HfTaMo2 (Fm-3m)

The starting structure is a calculated one from the Alexandria database (agm002702767).

r2SCAN: meta-GGA DFT (our DFT code), gave the structure
PBEsol: plane-wave DFT (our DFT code), relaxed for itself

Computing times, on virtual CPUs of a shared Intel Xeon server
Method | k-points | One run
r2SCAN (our DFT code) | 10×10×10 | 30 s on 1 CPU
PBEsol (our DFT code) | 10×10×10 | 22 s on 1 CPU
MGGAC (VASP) | 10×10×10 | not given
SCAN (VASP) | 10×10×10 | not given
HSE06 (our DFT code) | 8×8×8 | 53 s on 4 CPUs
PBEsol+DMFT (w2dynamics) | 16×16×16 | not given
One run is the wall time to compute the 4-atom cell from scratch, at fixed geometry with those k-points, plus any analysis of its bands, orbitals and charges, which differs between methods. DMFT's k-points and times are for primitive cells, which can have fewer atoms, and one run covers its bands and all the iterations of its loop.

The plasma energy is the unscreened one, from the bands' slopes on the Fermi surface, which was sampled on a fine grid of its own, and not on the k-mesh. It is not the plasmon's energy, which is shifted by transitions between bands. Among metals that have been measured, Drude fits to optical data mostly come within 10% of such values for simple and noble metals. They are up to about 40% lower for transition metals and their compounds, and lower still for strongly correlated ones. Spin-orbit coupling can matter with Hf and Ta: in tests on metals with 5d elements, it lowered the plasma energy by 5% typically and 17% at most. The resistivity is only the part that phonons cause in a perfect, ordered crystal, by the Boltzmann equation with harmonic phonons and no thermal expansion. ABINIT's is scaled to our DFT code's PBEsol plasma energy. In tests, half of 74 compounds measured 1.1 to 2 times r2SCAN's value, or 1.2 to 2.1 times PBEsol's, in part from their defects. A quarter measured more, carbides often several times as much, and a few about a third less than was computed. Spin-orbit coupling is left out, and can matter with Hf or Ta: in tests with Ta, W, Re, Ir and Pt, leaving it out put the resistivity 4 to 36% low.

The crystal is cubic (Fm-3m). Its primitive cell in POSCAR format:
HfTaMo2
1.0
0 3.2585 3.2585
3.2585 0 3.2585
3.2585 3.2585 0
Mo Hf Ta
2 1 1
Direct
0.25 0.25 0.25
0.75 0.75 0.75
0 0 0
0.5 0.5 0.5

Property | r2SCAN | PBEsol
Formation energy (eV/atom) | −0.064 | −0.078
Volume per atom (Å³) | 17.30 | 16.91
Resistivity from phonons at 300 K (mean over directions), in μΩ cm | 12.7 | 10.7
Drude plasma energy (mean over directions), in eV | 8.06 | 8.26

It has no band gap in r2SCAN. It has none in HSE06 either. The machine-learned potential SevenNet-0 disagrees on the formation energy, giving −0.247 eV/atom. Dynamical mean-field theory (PBEsol+DMFT in w2dynamics; U = 3.2 eV and J = 0.53 eV on Mo d) describes the paramagnet at 600 K. Such results depend on U and J. The paramagnet is a Fermi liquid. It has a mass enhancement of 1.1 and no large unscreened d moment.

At 0 K, r2SCAN finds no imaginary vibration in a supercell of 256 atoms.